RbK2Fe2F7 (I4/mmm)

The starting structure is that of RbK2Mn2F7 (I4/mmm), with Mn replaced by Fe.

VASP relaxed the atoms and the lattice in PBE+U, with PBE PAW potentials (F, K_sv, Fe_pv, Rb_sv), a 520 eV cutoff, Gaussian smearing of 0.05 eV, U = 5.3 eV on Fe d and 4×4×4 k-points along the computed cell's own vectors. r2SCAN was run once at that geometry, with no U, from the same starting spins. The spins are collinear and spin–orbit coupling is left out, so no moment has an orbital part. An atom's moment is the part within a sphere round it, so the atoms' moments needn't add up to the cell's. In a test, such moments on V to Ni lay typically 0.2 to 0.4 μB from measured ordered moments. In a test, a search of spin orders like the one below ended with antiparallel spins for three in four known antiferromagnets, and with parallel ones for seven in eight ferromagnets.

Computing times, on virtual CPUs of a shared Intel Xeon server
Method | k-points | Work | Runs | Total CPU time
PBE+U (VASP) | 4×4×4 | 1 cell of 24 atoms, relaxed | 9 | 6 h
r2SCAN (VASP) | 4×4×4 | 1 cell of 24 atoms, fixed geometry | 1 | 2.3 h
A total includes any relaxation, mostly from another method's geometry, and further runs for band edges, spin states, other properties or references, whose cells and meshes can differ.

The PBE+U formation energy is against the pure elements, each relaxed by the same method but with no U on Fe. It includes the fitted corrections of Wang et al. (2021) that the Materials Project uses: −0.462 eV for each F and −2.256 eV for each Fe. In a test on known compounds, such values lay typically 0.05 eV per atom from measured enthalpies, and over 0.18 in one case of ten. It doesn't show whether the crystal is stable against other compounds.

Net spin moment of the 24-atom cell: PBE+U gives 0.00 μB, r2SCAN gives 0.00 μB
Formation energy: PBE+U gives −2.837 eV/atom
Volume: PBE+U gives 16.19 Å³ per atom

In PBE+U the state given has antiparallel spins that cancel, and a gap at the computed k-points. Its spins started with sizes of 5 μB on Fe. The cell was doubled to hold this order. The crystal was first relaxed from a start with parallel spins, and two other patterns of signs were then tried at that geometry. The lower lay 18 meV per atom of Fe below the first state, so it was relaxed in its turn and is the one given. The first had parallel spins, with a net moment of 16.00 μB for this cell. An order that wasn't tried may lie lower. The relaxation kept the symmetry of the atoms and their starting spins. Any distortions of under 0.02 Å were then averaged out.

The crystal is tetragonal (I4/mmm). Its 24-atom cell in fractional coordinates:
a, b, c = 6.038, 6.038, 11.078 Å; α, β, γ = 74.19°, 90°, 90°
F 0.75 0.8477 0.8047
F 0.25 0.8477 0.8047
F 0.5 0.3068 0.3863
F 0.5 0.6932 0.6137
F 0 0 0
F 0.75 0.1523 0.1953
F 0.25 0.1523 0.1953
F 0.25 0.3477 0.8047
F 0.75 0.3477 0.8047
F 0 0.8068 0.3863
F 0 0.1931 0.6137
F 0.5 0.5 0
F 0.25 0.6523 0.1953
F 0.75 0.6523 0.1953
K 0.5 0.1835 0.6329
K 0.5 0.8165 0.3671
K 0 0.6835 0.6329
K 0 0.3165 0.3671
Fe 0.5 0.5982 0.8035
Fe 0.5 0.4018 0.1965
Fe 0 0.0982 0.8035
Fe 0 0.9018 0.1965
Rb 0.5 0 0
Rb 0 0.5 0

Spin moments in μB, in the same order of atoms:
PBE+U: 0.00 0.00 −0.03 0.03 0.00 0.00 0.00 0.00 0.00 0.03 −0.03 0.00 0.00 0.00 0.00 0.00 0.00 0.00 3.77 −3.77 −3.77 3.77 0.00 0.00
r2SCAN: 0.00 0.00 −0.05 0.05 0.00 0.00 0.00 0.00 0.00 0.05 −0.05 0.00 0.00 0.00 0.00 0.00 0.00 0.00 3.67 −3.67 −3.67 3.67 0.00 0.00